Monoclinic CrPAs from first principles

The starting structure is that of VP2 (C2/m), with half of the P replaced by As and V replaced by Cr in one ordered arrangement.

Method
Structure relaxed by PBEsol in a DFT program. Also run on that structure: r2SCAN. Relaxed separately: the machine-learned potential SevenNet-0.

Computing times, on virtual CPUs of a shared Intel Xeon (Granite Rapids) server
Method | k-points | One run
PBEsol | 14×14×7 | 1.7 min on 4 CPUs
r2SCAN | 14×14×7 | 3.1 min on 1 CPU
SevenNet-0 | n/a | under 1 s on 1 CPU
One run is the wall time to compute the 6-atom cell from scratch, at fixed geometry with those k-points, plus any analysis of its bands, orbitals and charges, which differs between methods.

The density of states is a broadened average over interpolated bands, and can be 20% or more from the value at the Fermi level itself. The properties listed below are for a state with no moment on Cr. The formation energy's elemental references include orthorhombic P.

Properties
Property | Method and value
Formation energy (eV/atom) | PBEsol gives −0.395, SevenNet-0 gives −0.379
Volume per atom (Å³) | PBEsol gives 13.38, SevenNet-0 gives 14.31
Bulk modulus (GPa) | SevenNet-0 gives 125
Density of states at E_F (states/eV per atom) | PBEsol gives 0.27, r2SCAN gives 0.20

It has no band gap in PBEsol, and the states at the Fermi level are mainly Cr d.

Stability
At 0 K, SevenNet-0 finds no imaginary vibration in a supercell of 24 atoms.

Structure
The crystal is monoclinic (C2/m). Its primitive cell in POSCAR format:
CrPAs
1.0
4.2134 -1.5378 -0.0313
4.2134 1.5378 -0.0313
-3.5487 0 6.2217
P Cr As
2 2 2
Direct
0.8552 0.8552 0.9715
0.1448 0.1448 0.0285
0.162 0.162 0.7125
0.838 0.838 0.2875
0.5941 0.5941 0.3856
0.4059 0.4059 0.6144